Relaxed structures: AgAlO2

Films of AgAlO2 with (11-20) faces were cut to different thicknesses. Each has the bulk's composition, and bare surfaces. The in-plane lattice was held at the bulk's, and all atoms relaxed.

The (11-20) surface of AgAlO2 (P63/mmc), 4.3 Å film, relaxed in PBEsol (Quantum ESPRESSO):
24
Lattice="12.2108 0 0 0 4.9939 0 0 0 15.8821" pbc="T T F"
O 7.052 1.03 6.463
Ag 9.158 1.02 6.457
O 11.264 1.03 6.463
O 0.947 3.964 6.463
Ag 3.053 3.974 6.457
O 5.159 3.964 6.463
Al 0 2.497 6.674
Al 6.105 2.497 6.674
Al 0 0 7.941
Al 6.105 0 7.941
Ag 3.053 1.521 7.941
O 0.999 1.567 7.941
O 5.106 1.567 7.941
O 7.105 3.427 7.941
O 11.212 3.427 7.941
Ag 9.158 3.473 7.941
Al 0 2.497 9.208
Al 6.105 2.497 9.208
O 7.052 1.03 9.42
Ag 9.158 1.02 9.425
O 11.264 1.03 9.42
O 0.947 3.964 9.42
Ag 3.053 3.974 9.425
O 5.159 3.964 9.42

The (11-20) surface of AgAlO2 (P63/mmc), 5.8 Å film, relaxed in PBEsol (Quantum ESPRESSO):
32
Lattice="12.2108 0 0 0 4.9939 0 0 0 17.3231" pbc="T T F"
Ag 9.158 1.025 6.421
O 7.044 1.053 6.422
O 11.272 1.053 6.422
O 0.939 3.941 6.422
O 5.166 3.941 6.422
Ag 3.053 3.969 6.421
Al 0 2.497 6.818
Al 6.105 2.497 6.818
Al 0 0 7.677
Al 6.105 0 7.677
Ag 3.053 1.528 7.943
Ag 9.158 3.466 7.943
O 0.992 1.55 7.989
O 5.114 1.55 7.989
O 7.097 3.444 7.989
O 11.219 3.444 7.989
O 7.097 0.947 9.334
O 11.219 0.947 9.334
O 0.992 4.047 9.334
O 5.114 4.047 9.334
Ag 9.158 0.969 9.38
Ag 3.053 4.025 9.38
Al 0 2.497 9.646
Al 6.105 2.497 9.646
Al 0 0 10.505
Al 6.105 0 10.505
O 0.939 1.444 10.901
O 5.166 1.444 10.901
Ag 3.053 1.472 10.902
O 7.044 3.55 10.901
Ag 9.158 3.522 10.902
O 11.272 3.55 10.901

The (11-20) surface of AgAlO2 (P63/mmc), 7.2 Å film, relaxed in PBEsol (Quantum ESPRESSO):
40
Lattice="12.2108 0 0 0 4.9939 0 0 0 18.7641" pbc="T T F"
Ag 9.158 0.988 6.439
Ag 3.053 4.006 6.439
O 7.048 1.024 6.454
O 11.268 1.024 6.454
O 0.942 3.97 6.454
O 5.163 3.97 6.454
Al 0 2.497 6.728
Al 6.105 2.497 6.728
Al 0 0 7.841
Al 6.105 0 7.841
Ag 3.053 1.582 7.921
Ag 9.158 3.412 7.921
O 0.986 1.604 7.966
O 5.12 1.604 7.966
O 7.091 3.39 7.966
O 11.225 3.39 7.966
O 7.054 0.858 9.382
Ag 9.158 0.899 9.382
O 11.262 0.858 9.382
Al 0 2.497 9.382
Al 6.105 2.497 9.382
O 0.949 4.136 9.382
Ag 3.053 4.095 9.382
O 5.157 4.136 9.382
O 0.986 1.604 10.798
Ag 3.053 1.582 10.843
O 5.12 1.604 10.798
O 7.091 3.39 10.798
Ag 9.158 3.412 10.843
O 11.225 3.39 10.798
Al 0 0 10.924
Al 6.105 0 10.924
Al 0 2.497 12.036
Al 6.105 2.497 12.036
O 7.048 1.024 12.31
Ag 9.158 0.988 12.325
O 11.268 1.024 12.31
O 0.942 3.97 12.31
Ag 3.053 4.006 12.325
O 5.163 3.97 12.31
